Relaxed structures: NbMo2CrN4

In NbMo2CrN4, one Nb atom in 4 was replaced by V, Sb or Ta. All runs used one cell of 32 atoms, in which the atoms and the lattice relaxed.

NbMo2CrN4 (P3m1), relaxed in GAM (VASP):
{"group": "P3m1", "cell": {"a": 2.831, "c": 11.326}, "sites": [["Cr", "1a", 0, 0, 0.7481], ["Mo", "1a", 0, 0, 0.2525], ["Mo", "1a", 0, 0, 0.5084], ["N", "1b", "1/3", "2/3", 0.1317], ["N", "1b", "1/3", "2/3", 0.373], ["N", "1c", "2/3", "1/3", 0.6356], ["N", "1c", "2/3", "1/3", 0.858], ["Nb", "1a", 0, 0, 0.9926]]}

NbMo2CrN4 (P3m1), relaxed in r2SCAN+SOC (our DFT code):
{"group": "P3m1", "cell": {"a": 2.823, "c": 11.237}, "sites": [["Cr", "1a", 0, 0, 0.748], ["Mo", "1a", 0, 0, 0.2527], ["Mo", "1a", 0, 0, 0.5085], ["N", "1b", "1/3", "2/3", 0.1319], ["N", "1b", "1/3", "2/3", 0.374], ["N", "1c", "2/3", "1/3", 0.6361], ["N", "1c", "2/3", "1/3", 0.8567], ["Nb", "1a", 0, 0, 0.9922]]}

V substituting for Nb in NbMo2CrN4 (P3m1), 1 in 4, relaxed in r2SCAN (our DFT code):
{"group": "P3m1", "cell": {"a": 5.627, "c": 11.167}, "sites": [["Cr", "1a", 0, 0, 0.7522], ["Cr", "3d", 0.5001, 0.0003, 0.7492], ["Mo", "1a", 0, 0, 0.2496], ["Mo", "1a", 0, 0, 0.5086], ["Mo", "3d", 0.0006, 0.5003, 0.2509], ["Mo", "3d", 0.501, 0.0021, 0.5084], ["N", "1b", "1/3", "2/3", 0.6357], ["N", "1b", "1/3", "2/3", 0.8571], ["N", "1c", "2/3", "1/3", 0.1303], ["N", "1c", "2/3", "1/3", 0.373], ["N", "3d", 0.1644, 0.3289, 0.1274], ["N", "3d", 0.1666, 0.3333, 0.373], ["N", "3d", 0.3272, 0.1636, 0.8615], ["N", "3d", 0.333, 0.1665, 0.6382], ["Nb", "3d", 0.5001, 0.0001, 0.992], ["V", "1a", 0, 0, 0.9918]]}

V substituting for Nb in NbMo2CrN4 (P3m1), 1 in 4, relaxed in PBEsol (our DFT code):
{"group": "P3m1", "cell": {"a": 5.596, "c": 11.088}, "sites": [["Cr", "1a", 0, 0, 0.7516], ["Cr", "3d", 0.5, 0.0001, 0.7492], ["Mo", "1a", 0, 0, 0.2496], ["Mo", "1a", 0, 0, 0.5083], ["Mo", "3d", 0.0007, 0.5004, 0.251], ["Mo", "3d", 0.5005, 0.001, 0.5081], ["N", "1b", "1/3", "2/3", 0.6358], ["N", "1b", "1/3", "2/3", 0.8576], ["N", "1c", "2/3", "1/3", 0.1295], ["N", "1c", "2/3", "1/3", 0.3741], ["N", "3d", 0.1642, 0.3284, 0.1266], ["N", "3d", 0.1666, 0.3333, 0.3739], ["N", "3d", 0.3267, 0.1633, 0.8619], ["N", "3d", 0.3331, 0.1666, 0.6375], ["Nb", "3d", 0.5001, 0.0002, 0.9924], ["V", "1a", 0, 0, 0.9917]]}

V substituting for Nb in NbMo2CrN4 (P3m1), 1 in 4, relaxed in GAM (VASP):
{"group": "P3m1", "cell": {"a": 5.638, "c": 11.27}, "sites": [["Cr", "1a", 0, 0, 0.7516], ["Cr", "3d", 0.5001, 0.0002, 0.7493], ["Mo", "1a", 0, 0, 0.2497], ["Mo", "1a", 0, 0, 0.5085], ["Mo", "3d", 0.0007, 0.5003, 0.251], ["Mo", "3d", 0.5004, 0.0008, 0.5084], ["N", "1b", "1/3", "2/3", 0.6355], ["N", "1b", "1/3", "2/3", 0.8583], ["N", "1c", "2/3", "1/3", 0.1305], ["N", "1c", "2/3", "1/3", 0.3725], ["N", "3d", 0.1646, 0.3291, 0.1281], ["N", "3d", 0.1666, 0.3333, 0.3722], ["N", "3d", 0.3277, 0.1638, 0.8618], ["N", "3d", 0.3332, 0.1666, 0.6371], ["Nb", "3d", 0.5002, 0.0003, 0.9926], ["V", "1a", 0, 0, 0.9919]]}

V substituting for Nb in NbMo2CrN4 (P3m1), 1 in 4, relaxed in r2SCAN+SOC (our DFT code):
{"group": "P3m1", "cell": {"a": 5.627, "c": 11.166}, "sites": [["Cr", "1a", 0, 0, 0.7522], ["Cr", "3d", 0.5001, 0.0003, 0.7492], ["Mo", "1a", 0, 0, 0.2496], ["Mo", "1a", 0, 0, 0.5086], ["Mo", "3d", 0.0006, 0.5003, 0.2509], ["Mo", "3d", 0.5011, 0.0022, 0.5084], ["N", "1b", "1/3", "2/3", 0.6356], ["N", "1b", "1/3", "2/3", 0.8571], ["N", "1c", "2/3", "1/3", 0.1303], ["N", "1c", "2/3", "1/3", 0.373], ["N", "3d", 0.1644, 0.3289, 0.1274], ["N", "3d", 0.1667, 0.3333, 0.373], ["N", "3d", 0.3272, 0.1636, 0.8616], ["N", "3d", 0.333, 0.1665, 0.6382], ["Nb", "3d", 0.5, 0.0001, 0.992], ["V", "1a", 0, 0, 0.9918]]}

V substituting for Nb in NbMo2CrN4 (P3m1), 1 in 4, relaxed in HSE06 (our DFT code):
{"group": "P3m1", "cell": {"a": 5.582, "c": 11.086}, "sites": [["Cr", "1a", 0, 0, 0.7521], ["Cr", "3d", 0.5007, 0.0015, 0.7492], ["Mo", "1a", 0, 0, 0.2496], ["Mo", "1a", 0, 0, 0.5084], ["Mo", "3d", 0.0002, 0.5001, 0.2509], ["Mo", "3d", 0.501, 0.0019, 0.5085], ["N", "1b", "1/3", "2/3", 0.6367], ["N", "1b", "1/3", "2/3", 0.8571], ["N", "1c", "2/3", "1/3", 0.1305], ["N", "1c", "2/3", "1/3", 0.3725], ["N", "3d", 0.1647, 0.3294, 0.1283], ["N", "3d", 0.1666, 0.3333, 0.3725], ["N", "3d", 0.3275, 0.1637, 0.8605], ["N", "3d", 0.3325, 0.1663, 0.6388], ["Nb", "3d", 0.5, 0, 0.9917], ["V", "1a", 0, 0, 0.9921]]}

V substituting for Nb in NbMo2CrN4 (P3m1), 1 in 4, relaxed in HSE12s (our DFT code) (doubtful: the cells may differ in a second way, such as a distortion that only some of them made, so their differences needn't come from the stated change):
{"group": "P3m1", "cell": {"a": 5.606, "c": 11.005}, "sites": [["Cr", "1a", 0, 0, 0.7521], ["Cr", "3d", 0.5033, 0.0066, 0.7491], ["Mo", "1a", 0, 0, 0.2503], ["Mo", "1a", 0, 0, 0.509], ["Mo", "3d", 0.0004, 0.5002, 0.2509], ["Mo", "3d", 0.5071, 0.0141, 0.5101], ["N", "1b", "1/3", "2/3", 0.6273], ["N", "1b", "1/3", "2/3", 0.8601], ["N", "1c", "2/3", "1/3", 0.1313], ["N", "1c", "2/3", "1/3", 0.3699], ["N", "3d", 0.1642, 0.3284, 0.1287], ["N", "3d", 0.1675, 0.335, 0.3723], ["N", "3d", 0.3227, 0.1614, 0.8635], ["N", "3d", 0.3268, 0.1634, 0.6377], ["Nb", "3d", 0.0016, 0.5008, 0.9903], ["V", "1a", 0, 0, 0.9926]]}

Sb substituting for Nb in NbMo2CrN4 (P3m1), 1 in 4, relaxed in r2SCAN (our DFT code):
{"group": "P3m1", "cell": {"a": 5.639, "c": 11.503}, "sites": [["Cr", "1a", 0, 0, 0.7396], ["Cr", "3d", 0.5013, 0.0025, 0.7431], ["Mo", "1a", 0, 0, 0.2574], ["Mo", "1a", 0, 0, 0.5071], ["Mo", "3d", 0.0018, 0.5009, 0.2592], ["Mo", "3d", 0.0029, 0.5015, 0.5086], ["N", "1b", "1/3", "2/3", 0.6353], ["N", "1b", "1/3", "2/3", 0.8542], ["N", "1c", "2/3", "1/3", 0.138], ["N", "1c", "2/3", "1/3", 0.3774], ["N", "3d", 0.1664, 0.3329, 0.3772], ["N", "3d", 0.1731, 0.3462, 0.147], ["N", "3d", 0.3334, 0.1667, 0.6313], ["N", "3d", 0.3501, 0.1751, 0.8422], ["Nb", "3d", 0.001, 0.5005, 0.9945], ["Sb", "1a", 0, 0, 0.9816]]}

Sb substituting for Nb in NbMo2CrN4 (P3m1), 1 in 4, relaxed in PBEsol (our DFT code):
{"group": "P3m1", "cell": {"a": 5.613, "c": 11.393}, "sites": [["Cr", "1a", 0, 0, 0.7408], ["Cr", "3d", 0.5012, 0.0024, 0.7433], ["Mo", "1a", 0, 0, 0.257], ["Mo", "1a", 0, 0, 0.5071], ["Mo", "3d", 0.0016, 0.5008, 0.2587], ["Mo", "3d", 0.0018, 0.5009, 0.5082], ["N", "1b", "1/3", "2/3", 0.6345], ["N", "1b", "1/3", "2/3", 0.8553], ["N", "1c", "2/3", "1/3", 0.1359], ["N", "1c", "2/3", "1/3", 0.3777], ["N", "3d", 0.1664, 0.3329, 0.3779], ["N", "3d", 0.1734, 0.3468, 0.1453], ["N", "3d", 0.3331, 0.1665, 0.6314], ["N", "3d", 0.3514, 0.1757, 0.8435], ["Nb", "3d", 0.0003, 0.5001, 0.994], ["Sb", "1a", 0, 0, 0.9844]]}

Sb substituting for Nb in NbMo2CrN4 (P3m1), 1 in 4, relaxed in GAM (VASP):
{"group": "P3m1", "cell": {"a": 5.661, "c": 11.561}, "sites": [["Cr", "1a", 0, 0, 0.7408], ["Cr", "3d", 0.5014, 0.0028, 0.7436], ["Mo", "1a", 0, 0, 0.2569], ["Mo", "1a", 0, 0, 0.5071], ["Mo", "3d", 0.0012, 0.5006, 0.5085], ["Mo", "3d", 0.0024, 0.5012, 0.2587], ["N", "1b", "1/3", "2/3", 0.6342], ["N", "1b", "1/3", "2/3", 0.856], ["N", "1c", "2/3", "1/3", 0.1369], ["N", "1c", "2/3", "1/3", 0.3758], ["N", "3d", 0.1665, 0.333, 0.3762], ["N", "3d", 0.1731, 0.3462, 0.1461], ["N", "3d", 0.3331, 0.1666, 0.6313], ["N", "3d", 0.351, 0.1755, 0.8444], ["Nb", "3d", 0.0006, 0.5003, 0.9948], ["Sb", "1a", 0, 0, 0.9819]]}

Sb substituting for Nb in NbMo2CrN4 (P3m1), 1 in 4, relaxed in r2SCAN+SOC (our DFT code):
{"group": "P3m1", "cell": {"a": 5.639, "c": 11.505}, "sites": [["Cr", "1a", 0, 0, 0.7397], ["Cr", "3d", 0.5013, 0.0026, 0.7431], ["Mo", "1a", 0, 0, 0.2574], ["Mo", "1a", 0, 0, 0.5072], ["Mo", "3d", 0.0018, 0.5009, 0.2593], ["Mo", "3d", 0.0031, 0.5015, 0.5086], ["N", "1b", "1/3", "2/3", 0.6354], ["N", "1b", "1/3", "2/3", 0.8542], ["N", "1c", "2/3", "1/3", 0.1379], ["N", "1c", "2/3", "1/3", 0.3774], ["N", "3d", 0.1664, 0.3329, 0.3772], ["N", "3d", 0.1732, 0.3463, 0.1471], ["N", "3d", 0.3335, 0.1667, 0.6313], ["N", "3d", 0.3502, 0.1751, 0.8421], ["Nb", "3d", 0.0009, 0.5005, 0.9944], ["Sb", "1a", 0, 0, 0.9816]]}

Sb substituting for Nb in NbMo2CrN4 (P3m1), 1 in 4, relaxed in HSE06 (our DFT code):
{"group": "P3m1", "cell": {"a": 5.595, "c": 11.426}, "sites": [["Cr", "1a", 0, 0, 0.7393], ["Cr", "3d", 0.5018, 0.0037, 0.7424], ["Mo", "1a", 0, 0, 0.2575], ["Mo", "1a", 0, 0, 0.5074], ["Mo", "3d", 0.0019, 0.5009, 0.2593], ["Mo", "3d", 0.0046, 0.5023, 0.5084], ["N", "1b", "1/3", "2/3", 0.6362], ["N", "1b", "1/3", "2/3", 0.8534], ["N", "1c", "2/3", "1/3", 0.1386], ["N", "1c", "2/3", "1/3", 0.377], ["N", "3d", 0.1664, 0.3329, 0.3769], ["N", "3d", 0.1733, 0.3465, 0.1473], ["N", "3d", 0.3336, 0.1668, 0.633], ["N", "3d", 0.3506, 0.1753, 0.8416], ["Nb", "3d", 0.0011, 0.5005, 0.994], ["Sb", "1a", 0, 0, 0.9821]]}

Sb substituting for Nb in NbMo2CrN4 (P3m1), 1 in 4, relaxed in HSE12s (our DFT code) (doubtful: the cells may differ in a second way, such as a distortion that only some of them made, so their differences needn't come from the stated change):
{"group": "P3m1", "cell": {"a": 5.602, "c": 11.347}, "sites": [["Cr", "1a", 0, 0, 0.7379], ["Cr", "3d", 0.5036, 0.0071, 0.7427], ["Mo", "1a", 0, 0, 0.2577], ["Mo", "1a", 0, 0, 0.507], ["Mo", "3d", 0.002, 0.501, 0.2594], ["Mo", "3d", 0.0053, 0.5026, 0.5096], ["N", "1b", "1/3", "2/3", 0.6328], ["N", "1b", "1/3", "2/3", 0.8566], ["N", "1c", "2/3", "1/3", 0.1395], ["N", "1c", "2/3", "1/3", 0.3753], ["N", "3d", 0.1665, 0.3329, 0.3767], ["N", "3d", 0.1731, 0.3463, 0.1476], ["N", "3d", 0.3314, 0.1657, 0.6332], ["N", "3d", 0.3485, 0.1742, 0.8425], ["Nb", "3d", 0.0019, 0.501, 0.9933], ["Sb", "1a", 0, 0, 0.9781]]}

Ta substituting for Nb in NbMo2CrN4 (P3m1), 1 in 4, relaxed in r2SCAN (our DFT code):
{"group": "P3m1", "cell": {"a": 5.645, "c": 11.237}, "sites": [["Cr", "1a", 0, 0, 0.7474], ["Cr", "3d", 0.0003, 0.5001, 0.7479], ["Mo", "1a", 0, 0, 0.253], ["Mo", "1a", 0, 0, 0.5085], ["Mo", "3d", 0, 0.5, 0.2526], ["Mo", "3d", 0, 0.5, 0.5084], ["N", "1b", "1/3", "2/3", 0.6362], ["N", "1b", "1/3", "2/3", 0.8566], ["N", "1c", "2/3", "1/3", 0.1318], ["N", "1c", "2/3", "1/3", 0.3739], ["N", "3d", 0.1656, 0.3313, 0.1311], ["N", "3d", 0.1667, 0.3335, 0.3741], ["N", "3d", 0.3311, 0.1655, 0.8575], ["N", "3d", 0.3336, 0.1668, 0.6363], ["Nb", "3d", 0, 0.5, 0.9922], ["Ta", "1a", 0, 0, 0.9921]]}

Ta substituting for Nb in NbMo2CrN4 (P3m1), 1 in 4, relaxed in PBEsol (our DFT code):
{"group": "P3m1", "cell": {"a": 5.616, "c": 11.154}, "sites": [["Cr", "1a", 0, 0, 0.7474], ["Cr", "3d", 0.0002, 0.5001, 0.7479], ["Mo", "1a", 0, 0, 0.253], ["Mo", "1a", 0, 0, 0.5082], ["Mo", "3d", 0.0001, 0.5, 0.5082], ["Mo", "3d", 0.5, 0, 0.2526], ["N", "1b", "1/3", "2/3", 0.6358], ["N", "1b", "1/3", "2/3", 0.8573], ["N", "1c", "2/3", "1/3", 0.1307], ["N", "1c", "2/3", "1/3", 0.3749], ["N", "3d", 0.1658, 0.3317, 0.1302], ["N", "3d", 0.1667, 0.3335, 0.375], ["N", "3d", 0.3315, 0.1657, 0.858], ["N", "3d", 0.3335, 0.1668, 0.6359], ["Nb", "3d", 0.5, 0, 0.9924], ["Ta", "1a", 0, 0, 0.9924]]}

Ta substituting for Nb in NbMo2CrN4 (P3m1), 1 in 4, relaxed in GAM (VASP):
{"group": "P3m1", "cell": {"a": 5.662, "c": 11.328}, "sites": [["Cr", "1a", 0, 0, 0.7477], ["Cr", "3d", 0.0004, 0.5002, 0.7482], ["Mo", "1a", 0, 0, 0.2527], ["Mo", "1a", 0, 0, 0.5084], ["Mo", "3d", 0.0001, 0.5, 0.5084], ["Mo", "3d", 0.5, 0, 0.2525], ["N", "1b", "1/3", "2/3", 0.6356], ["N", "1b", "1/3", "2/3", 0.8578], ["N", "1c", "2/3", "1/3", 0.1317], ["N", "1c", "2/3", "1/3", 0.373], ["N", "3d", 0.1657, 0.3314, 0.1309], ["N", "3d", 0.1667, 0.3335, 0.3731], ["N", "3d", 0.3313, 0.1656, 0.8587], ["N", "3d", 0.3335, 0.1668, 0.6357], ["Nb", "3d", 0.5, 0.0001, 0.9927], ["Ta", "1a", 0, 0, 0.9924]]}

Ta substituting for Nb in NbMo2CrN4 (P3m1), 1 in 4, relaxed in r2SCAN+SOC (our DFT code):
{"group": "P3m1", "cell": {"a": 5.645, "c": 11.236}, "sites": [["Cr", "1a", 0, 0, 0.7475], ["Cr", "3d", 0.0004, 0.5002, 0.7479], ["Mo", "1a", 0, 0, 0.253], ["Mo", "1a", 0, 0, 0.5085], ["Mo", "3d", 0, 0.5, 0.2526], ["Mo", "3d", 0.5, 0, 0.5085], ["N", "1b", "1/3", "2/3", 0.6362], ["N", "1b", "1/3", "2/3", 0.8566], ["N", "1c", "2/3", "1/3", 0.1318], ["N", "1c", "2/3", "1/3", 0.3739], ["N", "3d", 0.1656, 0.3313, 0.131], ["N", "3d", 0.1667, 0.3335, 0.3741], ["N", "3d", 0.331, 0.1655, 0.8576], ["N", "3d", 0.3335, 0.1668, 0.6363], ["Nb", "3d", 0, 0.5, 0.9922], ["Ta", "1a", 0, 0, 0.9921]]}

Ta substituting for Nb in NbMo2CrN4 (P3m1), 1 in 4, relaxed in HSE06 (our DFT code):
{"group": "P3m1", "cell": {"a": 5.604, "c": 11.149}, "sites": [["Cr", "1a", 0, 0, 0.7472], ["Cr", "3d", 0.0005, 0.5002, 0.7477], ["Mo", "1a", 0, 0, 0.2531], ["Mo", "1a", 0, 0, 0.5084], ["Mo", "3d", 0.0001, 0.5, 0.2527], ["Mo", "3d", 0.5, 0, 0.5084], ["N", "1b", "1/3", "2/3", 0.6371], ["N", "1b", "1/3", "2/3", 0.8562], ["N", "1c", "2/3", "1/3", 0.1321], ["N", "1c", "2/3", "1/3", 0.3736], ["N", "3d", 0.1658, 0.3317, 0.1316], ["N", "3d", 0.1668, 0.3335, 0.3738], ["N", "3d", 0.3316, 0.1658, 0.857], ["N", "3d", 0.3336, 0.1668, 0.6371], ["Nb", "3d", 0.0001, 0.5, 0.992], ["Ta", "1a", 0, 0, 0.9918]]}

Ta substituting for Nb in NbMo2CrN4 (P3m1), 1 in 4, relaxed in HSE12s (our DFT code) (doubtful: the cells may differ in a second way, such as a distortion that only some of them made, so their differences needn't come from the stated change):
{"group": "P3m1", "cell": {"a": 5.633, "c": 11.067}, "sites": [["Cr", "1a", 0, 0, 0.749], ["Cr", "3d", 0.0079, 0.504, 0.7469], ["Mo", "1a", 0, 0, 0.2536], ["Mo", "1a", 0, 0, 0.5102], ["Mo", "3d", 0.0007, 0.5004, 0.2529], ["Mo", "3d", 0.5027, 0.0055, 0.5094], ["N", "1b", "1/3", "2/3", 0.6354], ["N", "1b", "1/3", "2/3", 0.8567], ["N", "1c", "2/3", "1/3", 0.1327], ["N", "1c", "2/3", "1/3", 0.3729], ["N", "3d", 0.1656, 0.3313, 0.1322], ["N", "3d", 0.167, 0.3341, 0.3729], ["N", "3d", 0.3325, 0.1662, 0.8599], ["N", "3d", 0.3337, 0.1669, 0.6344], ["Nb", "3d", 0.0006, 0.5003, 0.9914], ["Ta", "1a", 0, 0, 0.9897]]}
